Relaxed structures: Hf2Fe3Al

In Hf2Fe3Al, one Hf atom in 12 was replaced by Sc, Zr or Mo. All runs used one cell of 36 atoms, in which the atoms and the lattice relaxed.

Hf2Fe3Al (P63/mmc), spin-polarized, relaxed in PBEsol:
{"group": "P6_3/mmc", "cell": {"a": 4.95, "c": 7.954}, "sites": [["Al", "2a", 0, 0, 0], ["Fe", "6h", 0.1731, 0.3462, 0.25], ["Hf", "4f", "1/3", "2/3", 0.5651]]}

Hf2Fe3Al (P63/mmc), spin-polarized, relaxed in r2SCAN:
{"group": "P6_3/mmc", "cell": {"a": 5.0, "c": 8.179}, "sites": [["Al", "2a", 0, 0, 0], ["Fe", "6h", 0.1718, 0.3436, 0.25], ["Hf", "4f", "1/3", "2/3", 0.5655]]}

Sc substituting for Hf in Hf2Fe3Al (P63/mmc), 1 in 12, spin-polarized, relaxed in PBEsol:
{"group": "P31m", "cell": {"a": 8.576, "c": 7.947}, "sites": [["Al", "3c", 0, 0.333, 0.0002], ["Al", "3c", 0, 0.3335, 0.5001], ["Fe", "3c", 0, 0.1598, 0.7483], ["Fe", "3c", 0, 0.5064, 0.2501], ["Fe", "6d", 0.1607, 0.8258, 0.2508], ["Fe", "6d", 0.1729, 0.5067, 0.7502], ["Hf", "1a", 0, 0, 0.4305], ["Hf", "2b", "1/3", "2/3", 0.0648], ["Hf", "2b", "1/3", "2/3", 0.4355], ["Hf", "3c", 0, 0.667, 0.5654], ["Hf", "3c", 0, 0.6675, 0.9356], ["Sc", "1a", 0, 0, 0.0638]]}

Sc substituting for Hf in Hf2Fe3Al (P63/mmc), 1 in 12, spin-polarized, relaxed in r2SCAN:
{"group": "P31m", "cell": {"a": 8.671, "c": 8.171}, "sites": [["Al", "3c", 0, 0.3335, 0.4999], ["Al", "3c", 0, 0.3336, 0.0002], ["Fe", "3c", 0, 0.1616, 0.7487], ["Fe", "3c", 0, 0.5051, 0.2502], ["Fe", "6d", 0.1619, 0.8269, 0.2506], ["Fe", "6d", 0.1718, 0.5055, 0.7501], ["Hf", "1a", 0, 0, 0.4306], ["Hf", "2b", "1/3", "2/3", 0.0656], ["Hf", "2b", "1/3", "2/3", 0.4357], ["Hf", "3c", 0, 0.667, 0.5656], ["Hf", "3c", 0, 0.6674, 0.9351], ["Sc", "1a", 0, 0, 0.0634]]}

Zr substituting for Hf in Hf2Fe3Al (P63/mmc), 1 in 12, spin-polarized, relaxed in PBEsol:
{"group": "P31m", "cell": {"a": 8.577, "c": 7.961}, "sites": [["Al", "3c", 0, 0.3335, 0.4999], ["Al", "3c", 0, 0.3336, 0], ["Fe", "3c", 0, 0.1605, 0.749], ["Fe", "3c", 0, 0.5064, 0.25], ["Fe", "6d", 0.1608, 0.8263, 0.2504], ["Fe", "6d", 0.1731, 0.5064, 0.75], ["Hf", "1a", 0, 0, 0.435], ["Hf", "2b", "1/3", "2/3", 0.0653], ["Hf", "2b", "1/3", "2/3", 0.4353], ["Hf", "3c", 0, 0.6664, 0.9346], ["Hf", "3c", 0, 0.6668, 0.565], ["Zr", "1a", 0, 0, 0.0659]]}

Zr substituting for Hf in Hf2Fe3Al (P63/mmc), 1 in 12, spin-polarized, relaxed in r2SCAN:
{"group": "P31m", "cell": {"a": 8.665, "c": 8.192}, "sites": [["Al", "3c", 0, 0.3335, 0.5], ["Al", "3c", 0, 0.3338, 0.9999], ["Fe", "3c", 0, 0.1618, 0.749], ["Fe", "3c", 0, 0.505, 0.2501], ["Fe", "6d", 0.1621, 0.8276, 0.2505], ["Fe", "6d", 0.1717, 0.5052, 0.7499], ["Hf", "1a", 0, 0, 0.4352], ["Hf", "2b", "1/3", "2/3", 0.0654], ["Hf", "2b", "1/3", "2/3", 0.4348], ["Hf", "3c", 0, 0.6663, 0.9342], ["Hf", "3c", 0, 0.6668, 0.5655], ["Zr", "1a", 0, 0, 0.066]]}

Mo substituting for Hf in Hf2Fe3Al (P63/mmc), 1 in 12, spin-polarized, relaxed in PBEsol:
{"group": "P31m", "cell": {"a": 8.532, "c": 7.957}, "sites": [["Al", "3c", 0, 0.3292, 0.0005], ["Al", "3c", 0, 0.3331, 0.5002], ["Fe", "3c", 0, 0.1601, 0.75], ["Fe", "3c", 0, 0.5056, 0.2496], ["Fe", "6d", 0.1598, 0.8277, 0.2497], ["Fe", "6d", 0.1728, 0.5059, 0.7511], ["Hf", "1a", 0, 0, 0.4225], ["Hf", "2b", "1/3", "2/3", 0.0656], ["Hf", "2b", "1/3", "2/3", 0.4356], ["Hf", "3c", 0, 0.6689, 0.5661], ["Hf", "3c", 0, 0.6721, 0.937], ["Mo", "1a", 0, 0, 0.0601]]}

Mo substituting for Hf in Hf2Fe3Al (P63/mmc), 1 in 12, spin-polarized, relaxed in r2SCAN:
{"group": "P31m", "cell": {"a": 8.617, "c": 8.175}, "sites": [["Al", "3c", 0, 0.3291, 0.0002], ["Al", "3c", 0, 0.3332, 0.5004], ["Fe", "3c", 0, 0.161, 0.7497], ["Fe", "3c", 0, 0.5045, 0.2498], ["Fe", "6d", 0.1612, 0.8289, 0.2498], ["Fe", "6d", 0.1716, 0.5046, 0.7509], ["Hf", "1a", 0, 0, 0.4253], ["Hf", "2b", "1/3", "2/3", 0.0651], ["Hf", "2b", "1/3", "2/3", 0.4348], ["Hf", "3c", 0, 0.6684, 0.5661], ["Hf", "3c", 0, 0.6726, 0.9373], ["Mo", "1a", 0, 0, 0.0603]]}
